Relaxed structures: Ti2VC3

Films of Ti2VC3 with (001) faces were cut to different thicknesses. Each has the bulk's composition, and bare surfaces. Indices refer to the conventional cell of the ordered crystal (Immm). On the cubic axes of the simpler crystal in which Ti and V aren't told apart, (001) is of the type {110}. The in-plane lattice was held at the bulk's, and all atoms relaxed.

The (001) surface of Ti2VC3 (Immm), 4.5 Å film, relaxed in PBEsol (VASP):
6
Lattice="2.9896 0 0 0 4.2318 0 0 0 16.0066" pbc="T T F"
C 0 2.116 6.536
Ti 0 0 6.614
C 1.495 0 8.003
V 1.495 2.116 8.003
Ti 0 0 9.393
C 0 2.116 9.47

The (001) surface of Ti2VC3 (Immm), 9.0 Å film, relaxed in PBEsol (VASP):
12
Lattice="2.9896 0 0 0 4.2318 0 0 0 20.5" pbc="T T F"
Ti 0 0 6.637
C 0 2.116 6.578
C 1.495 0 7.969
V 1.495 2.116 7.953
Ti 0 0 9.535
C 0 2.116 9.482
C 1.495 0 11.018
Ti 1.495 2.116 10.965
V 0 0 12.547
C 0 2.116 12.531
C 1.495 0 13.922
Ti 1.495 2.116 13.864

The (001) surface of Ti2VC3 (Immm), 13.5 Å film, relaxed in PBEsol (VASP):
18
Lattice="2.9896 0 0 0 4.2318 0 0 0 24.9934" pbc="T T F"
Ti 0 0 6.646
C 0 2.116 6.581
V 1.495 2.116 7.949
C 1.495 0 7.975
Ti 0 0 9.54
C 0 2.116 9.483
C 1.495 0 11.037
Ti 1.495 2.116 10.992
V 0 0 12.497
C 0 2.116 12.497
C 1.495 0 13.956
Ti 1.495 2.116 14.001
Ti 0 0 15.454
C 0 2.116 15.51
C 1.495 0 17.019
V 1.495 2.116 17.045
Ti 0 0 18.347
C 0 2.116 18.412

The (001) surface of Ti2VC3 (Immm), 18.0 Å film, relaxed in PBEsol (VASP):
24
Lattice="2.9896 0 0 0 4.2318 0 0 0 29.4869" pbc="T T F"
Ti 0 0 6.642
C 0 2.116 6.577
C 1.495 0 7.973
V 1.495 2.116 7.952
Ti 0 0 9.532
C 0 2.116 9.479
C 1.495 0 11.04
Ti 1.495 2.116 10.996
V 0 0 12.486
C 0 2.116 12.496
C 1.495 0 13.963
Ti 1.495 2.116 14.006
Ti 0 0 15.481
C 0 2.116 15.524
C 1.495 0 16.991
V 1.495 2.116 17.001
C 0 2.116 18.447
Ti 0 0 18.491
C 1.495 0 20.008
Ti 1.495 2.116 19.954
V 0 0 21.535
C 0 2.116 21.514
Ti 1.495 2.116 22.845
C 1.495 0 22.91
